Crystal record: MgZnPtO4 (Imma)

The starting structure is a calculated one from the Alexandria database (agm005060009).

Method
r2SCAN: meta-GGA DFT (our DFT code), gave the structure
HSE06: hybrid DFT (our DFT code), at the r2SCAN geometry
PBEsol: plane-wave DFT (our DFT code), relaxed for itself
SevenNet-l3i5: machine-learned potential, relaxed for itself

Computing times, on virtual CPUs of a shared AMD EPYC server
Method | k-points | One run
r2SCAN (our DFT code) | 6×6×6 | 71 s on 1 CPU
PBEsol (our DFT code) | 6×6×6 | 42 s on 1 CPU
mBEEF (VASP) | 6×6×6 | not given
r2SCAN+D3(BJ)-ATM (our DFT code) | 6×6×6 | 44 s on 1 CPU
TPSSh (VASP) | 4×4×4 | not given
HSE06 (our DFT code) | 4×4×4 | 67 s on 2 CPUs
SevenNet-l3i5 | n/a | under 1 s on 1 CPU
One run is the wall time to compute the 14-atom cell from scratch, at fixed geometry with those k-points, plus any analysis of its bands, orbitals and charges, which differs between methods.

Spin-orbit coupling is left out of the properties listed below, though the crystal holds Pt.

Structure
data_MgZnPtO4
_symmetry_space_group_name_H-M 'Imma'
_symmetry_Int_Tables_number 74
_cell_length_a 5.913
_cell_length_b 6.126
_cell_length_c 8.487
_cell_angle_alpha 90
_cell_angle_beta 90
_cell_angle_gamma 90
loop_
_atom_site_label
_atom_site_fract_x
_atom_site_fract_y
_atom_site_fract_z
O1 0 0.5215 0.2385
O2 0.2263 0.75 0.0025
Mg1 0.25 0.25 0.75
Zn1 0 0.25 0.3522
Pt1 0 0 0

Mg has 6 O at 2.04 to 2.11 Å; Zn has 4 O at 1.92 to 2.06 Å; Pt has 6 O at 2.03 Å.

Properties
Property | r2SCAN | HSE06 | PBEsol | SevenNet-l3i5
Band gap (eV) | 1.36 | 2.70 | 0.91 | n/a
Formation energy (eV/atom) | −1.645 | n/a | −1.508 | −1.443
Volume per atom (Å³) | 10.98 | n/a | 10.96 | 11.46
Mean static permittivity | 9.4 | n/a | n/a | n/a
Bulk modulus (GPa) | n/a | n/a | 155 | 141
Harmonic-mean electron mass (m_e) | 0.471 | n/a | 0.466 | n/a

In r2SCAN the gap is direct; the valence edge is mainly O p and Pt d.

Stability
At 0 K, r2SCAN finds no imaginary vibration at the zone centre.